Relaxed structures: FePt2Ni8

In FePt2Ni8, every Fe atom was replaced by Mn, Co or Pd. Each began in the structure of FePt2Ni8, and the atoms and the lattice relaxed within its symmetry.

FePt2Ni8 (C2/m), spin-polarized, relaxed in r2SCAN:
{"group": "C2/m", "cell": {"a": 12.957, "b": 3.599, "c": 5.707, "beta": 105.95}, "sites": [["Fe", "2a", 0, 0, 0], ["Ni", "4i", 0.042, 0.5, 0.7292], ["Ni", "4i", 0.0854, 0, 0.4448], ["Ni", "4i", 0.131, 0.5, 0.1743], ["Ni", "4i", 0.1761, 0, 0.9126], ["Pt", "4i", 0.2222, 0.5, 0.645]]}

MnPt2Ni8 (C2/m), spin-polarized, relaxed in r2SCAN:
{"group": "C2/m", "cell": {"a": 13.021, "b": 3.613, "c": 5.723, "beta": 105.74}, "sites": [["Mn", "2a", 0, 0, 0], ["Ni", "4i", 0.0427, 0.5, 0.7261], ["Ni", "4i", 0.0861, 0, 0.4508], ["Ni", "4i", 0.133, 0.5, 0.1784], ["Ni", "4i", 0.1779, 0, 0.9132], ["Pt", "4i", 0.2229, 0.5, 0.6456]]}

CoPt2Ni8 (C2/m), spin-polarized, relaxed in r2SCAN:
{"group": "C2/m", "cell": {"a": 12.858, "b": 3.608, "c": 5.704, "beta": 106.4}, "sites": [["Co", "2a", 0, 0, 0], ["Ni", "4i", 0.0411, 0.5, 0.7289], ["Ni", "4i", 0.0846, 0, 0.4434], ["Ni", "4i", 0.1302, 0.5, 0.1699], ["Ni", "4i", 0.1746, 0, 0.9085], ["Pt", "4i", 0.2232, 0.5, 0.6458]]}

PdPt2Ni8 (C2/m), spin-polarized, relaxed in r2SCAN:
{"group": "C2/m", "cell": {"a": 13.023, "b": 3.66, "c": 5.736, "beta": 105.76}, "sites": [["Ni", "4i", 0.0421, 0.5, 0.7212], ["Ni", "4i", 0.0871, 0, 0.4601], ["Ni", "4i", 0.1358, 0.5, 0.1774], ["Ni", "4i", 0.1801, 0, 0.9074], ["Pd", "2a", 0, 0, 0], ["Pt", "4i", 0.2249, 0.5, 0.6467]]}
